Relaxed structures: Cd3Zn5S8

A uniaxial stress strained Cd3Zn5S8 along [1-100]. Positive strain is tensile. Indices refer to the conventional cell of the ordered crystal (P3m1). The atoms and the rest of the lattice relaxed, so that the only stress is the imposed one.

Cd3Zn5S8 (P3m1), relaxed in r2SCAN (VASP):
{"group": "P3m1", "cell": {"a": 3.919, "c": 26.064}, "sites": [["Cd", "1a", 0, 0, 0.1147], ["Cd", "1a", 0, 0, 0.3891], ["Cd", "1c", "2/3", "1/3", 0.2519], ["S", "1a", 0, 0, 0.2114], ["S", "1a", 0, 0, 0.4862], ["S", "1a", 0, 0, 0.7219], ["S", "1a", 0, 0, 0.9576], ["S", "1c", "2/3", "1/3", 0.0746], ["S", "1c", "2/3", "1/3", 0.3485], ["S", "1c", "2/3", "1/3", 0.6041], ["S", "1c", "2/3", "1/3", 0.8397], ["Zn", "1a", 0, 0, 0.6324], ["Zn", "1a", 0, 0, 0.8681], ["Zn", "1c", "2/3", "1/3", 0.5145], ["Zn", "1c", "2/3", "1/3", 0.7501], ["Zn", "1c", "2/3", "1/3", 0.9854]]}

Cd3Zn5S8 (P3m1), relaxed in PBEsol (VASP):
{"group": "P3m1", "cell": {"a": 3.894, "c": 25.876}, "sites": [["Cd", "1a", 0, 0, 0.1151], ["Cd", "1a", 0, 0, 0.3889], ["Cd", "1c", "2/3", "1/3", 0.2519], ["S", "1a", 0, 0, 0.2116], ["S", "1a", 0, 0, 0.4859], ["S", "1a", 0, 0, 0.7218], ["S", "1a", 0, 0, 0.9578], ["S", "1c", "2/3", "1/3", 0.0751], ["S", "1c", "2/3", "1/3", 0.3485], ["S", "1c", "2/3", "1/3", 0.6039], ["S", "1c", "2/3", "1/3", 0.8398], ["Zn", "1a", 0, 0, 0.632], ["Zn", "1a", 0, 0, 0.868], ["Zn", "1c", "2/3", "1/3", 0.5141], ["Zn", "1c", "2/3", "1/3", 0.75], ["Zn", "1c", "2/3", "1/3", 0.9857]]}

Cd3Zn5S8 (P3m1), +1% uniaxial strain along [1-100], relaxed in r2SCAN (VASP):
{"group": "Cm", "cell": {"a": 6.855, "b": 3.902, "c": 26.012, "beta": 90.01}, "sites": [["Cd", "2a", 0.0021, 0, 0.8854], ["Cd", "2a", 0.0031, 0, 0.6112], ["Cd", "2a", 0.3374, 0, 0.7483], ["S", "2a", 0.0003, 0, 0.5138], ["S", "2a", 0.0008, 0, 0.0423], ["S", "2a", 0.0064, 0, 0.7885], ["S", "2a", 0.3298, 0, 0.3959], ["S", "2a", 0.3299, 0, 0.1602], ["S", "2a", 0.3328, 0, 0.9252], ["S", "2a", 0.3339, 0, 0.6514], ["S", "2a", 0.4995, 0.5, 0.278], ["Zn", "2a", 0.331, 0, 0.25], ["Zn", "2a", 0.3317, 0, 0.4857], ["Zn", "2a", 0.3324, 0, 0.0146], ["Zn", "2a", 0.4977, 0.5, 0.3677], ["Zn", "2a", 0.4979, 0.5, 0.1319]]}

Cd3Zn5S8 (P3m1), +1% uniaxial strain along [1-100], relaxed in PBEsol (VASP):
{"group": "Cm", "cell": {"a": 6.812, "b": 3.877, "c": 25.823, "beta": 90.0}, "sites": [["Cd", "2a", 0, 0, 0.885], ["Cd", "2a", 0.0001, 0, 0.6114], ["Cd", "2a", 0.3335, 0, 0.7483], ["S", "2a", 0.0018, 0, 0.278], ["S", "2a", 0.0018, 0, 0.042], ["S", "2a", 0.0018, 0, 0.5141], ["S", "2a", 0.0026, 0, 0.7882], ["S", "2a", 0.3309, 0, 0.9247], ["S", "2a", 0.331, 0, 0.6515], ["S", "2a", 0.3314, 0, 0.1601], ["S", "2a", 0.3314, 0, 0.396], ["Zn", "2a", 0.3336, 0, 0.2501], ["Zn", "2a", 0.3336, 0, 0.0144], ["Zn", "2a", 0.3336, 0, 0.4861], ["Zn", "2a", 0.4996, 0.5, 0.1321], ["Zn", "2a", 0.4997, 0.5, 0.3681]]}

Cd3Zn5S8 (P3m1), +2% uniaxial strain along [1-100], relaxed in r2SCAN (VASP):
{"group": "Cm", "cell": {"a": 6.923, "b": 3.887, "c": 25.959, "beta": 90.01}, "sites": [["Cd", "2a", 0.001, 0, 0.8854], ["Cd", "2a", 0.0014, 0, 0.6114], ["Cd", "2a", 0.3349, 0, 0.7484], ["S", "2a", 0.0023, 0, 0.0421], ["S", "2a", 0.003, 0, 0.5137], ["S", "2a", 0.0034, 0, 0.2781], ["S", "2a", 0.0063, 0, 0.7882], ["S", "2a", 0.3288, 0, 0.1601], ["S", "2a", 0.3294, 0, 0.3959], ["S", "2a", 0.3295, 0, 0.9249], ["S", "2a", 0.33, 0, 0.6513], ["Zn", "2a", 0.3326, 0, 0.0145], ["Zn", "2a", 0.3334, 0, 0.4858], ["Zn", "2a", 0.334, 0, 0.2501], ["Zn", "2a", 0.498, 0.5, 0.132], ["Zn", "2a", 0.4988, 0.5, 0.3681]]}

Cd3Zn5S8 (P3m1), +2% uniaxial strain along [1-100], relaxed in PBEsol (VASP):
{"group": "Cm", "cell": {"a": 6.879, "b": 3.862, "c": 25.766, "beta": 90.0}, "sites": [["Cd", "2a", 0.0002, 0, 0.8851], ["Cd", "2a", 0.0003, 0, 0.6116], ["Cd", "2a", 0.3339, 0, 0.7484], ["S", "2a", 0.0034, 0, 0.0419], ["S", "2a", 0.0035, 0, 0.514], ["S", "2a", 0.0035, 0, 0.2779], ["S", "2a", 0.0051, 0, 0.7881], ["S", "2a", 0.3288, 0, 0.9245], ["S", "2a", 0.329, 0, 0.6514], ["S", "2a", 0.3296, 0, 0.396], ["S", "2a", 0.3296, 0, 0.1599], ["Zn", "2a", 0.3338, 0, 0.0144], ["Zn", "2a", 0.3338, 0, 0.2502], ["Zn", "2a", 0.3339, 0, 0.4862], ["Zn", "2a", 0.4992, 0.5, 0.1321], ["Zn", "2a", 0.4992, 0.5, 0.3682]]}

Cd3Zn5S8 (P3m1), +3% uniaxial strain along [1-100], relaxed in r2SCAN (VASP):
{"group": "Cm", "cell": {"a": 6.991, "b": 3.873, "c": 25.899, "beta": 90.0}, "sites": [["Cd", "2a", 0.0002, 0, 0.6116], ["Cd", "2a", 0.0005, 0, 0.8855], ["Cd", "2a", 0.3333, 0, 0.7486], ["S", "2a", 0.0049, 0, 0.0419], ["S", "2a", 0.005, 0, 0.5137], ["S", "2a", 0.0055, 0, 0.278], ["S", "2a", 0.0067, 0, 0.7881], ["S", "2a", 0.3267, 0, 0.6512], ["S", "2a", 0.327, 0, 0.9247], ["S", "2a", 0.328, 0, 0.1599], ["S", "2a", 0.3282, 0, 0.3958], ["Zn", "2a", 0.3342, 0, 0.0145], ["Zn", "2a", 0.3344, 0, 0.486], ["Zn", "2a", 0.3349, 0, 0.2502], ["Zn", "2a", 0.4984, 0.5, 0.1321], ["Zn", "2a", 0.4989, 0.5, 0.3682]]}

Cd3Zn5S8 (P3m1), +3% uniaxial strain along [1-100], relaxed in PBEsol (VASP):
{"group": "Cm", "cell": {"a": 6.946, "b": 3.847, "c": 25.706, "beta": 90.0}, "sites": [["Cd", "2a", 0.0003, 0, 0.6119], ["Cd", "2a", 0.0004, 0, 0.8853], ["Cd", "2a", 0.3329, 0, 0.7486], ["S", "2a", 0.0053, 0, 0.514], ["S", "2a", 0.0053, 0, 0.0417], ["S", "2a", 0.0054, 0, 0.2778], ["S", "2a", 0.0062, 0, 0.7879], ["S", "2a", 0.3269, 0, 0.6513], ["S", "2a", 0.327, 0, 0.9243], ["S", "2a", 0.3279, 0, 0.1598], ["S", "2a", 0.328, 0, 0.3959], ["Zn", "2a", 0.3345, 0, 0.0144], ["Zn", "2a", 0.3345, 0, 0.4864], ["Zn", "2a", 0.3346, 0, 0.2503], ["Zn", "2a", 0.4987, 0.5, 0.1322], ["Zn", "2a", 0.4988, 0.5, 0.3683]]}

Cd3Zn5S8 (P3m1), +3% uniaxial strain along [1-100], other dimensions held, relaxed in r2SCAN (VASP):
{"group": "Cm", "cell": {"a": 6.991, "b": 3.919, "c": 26.068, "beta": 90.0}, "sites": [["Cd", "2a", 0.3314, 0, 0.7488], ["Cd", "2a", 0.4993, 0.5, 0.6118], ["Cd", "2a", 0.4995, 0.5, 0.8856], ["S", "2a", 0.003, 0, 0.788], ["S", "2a", 0.0033, 0, 0.0419], ["S", "2a", 0.0043, 0, 0.5139], ["S", "2a", 0.0044, 0, 0.2779], ["S", "2a", 0.3278, 0, 0.6512], ["S", "2a", 0.328, 0, 0.9246], ["S", "2a", 0.3304, 0, 0.1599], ["S", "2a", 0.3307, 0, 0.3959], ["Zn", "2a", 0.0002, 0, 0.368], ["Zn", "2a", 0.3339, 0, 0.0144], ["Zn", "2a", 0.3352, 0, 0.2501], ["Zn", "2a", 0.3353, 0, 0.486], ["Zn", "2a", 0.4998, 0.5, 0.132]]}

Cd3Zn5S8 (P3m1), +3% uniaxial strain along [1-100], other dimensions held, relaxed in PBEsol (VASP):
{"group": "Cm", "cell": {"a": 6.946, "b": 3.894, "c": 25.876, "beta": 90.0}, "sites": [["Cd", "2a", 0.0004, 0, 0.6121], ["Cd", "2a", 0.0005, 0, 0.8853], ["Cd", "2a", 0.3327, 0, 0.7488], ["S", "2a", 0.0036, 0, 0.5142], ["S", "2a", 0.0036, 0, 0.0416], ["S", "2a", 0.0038, 0, 0.2779], ["S", "2a", 0.0042, 0, 0.7879], ["S", "2a", 0.3289, 0, 0.6513], ["S", "2a", 0.329, 0, 0.9241], ["S", "2a", 0.3295, 0, 0.1598], ["S", "2a", 0.3296, 0, 0.396], ["Zn", "2a", 0.3341, 0, 0.0142], ["Zn", "2a", 0.3342, 0, 0.4864], ["Zn", "2a", 0.3344, 0, 0.2502], ["Zn", "2a", 0.499, 0.5, 0.132], ["Zn", "2a", 0.4991, 0.5, 0.3683]]}
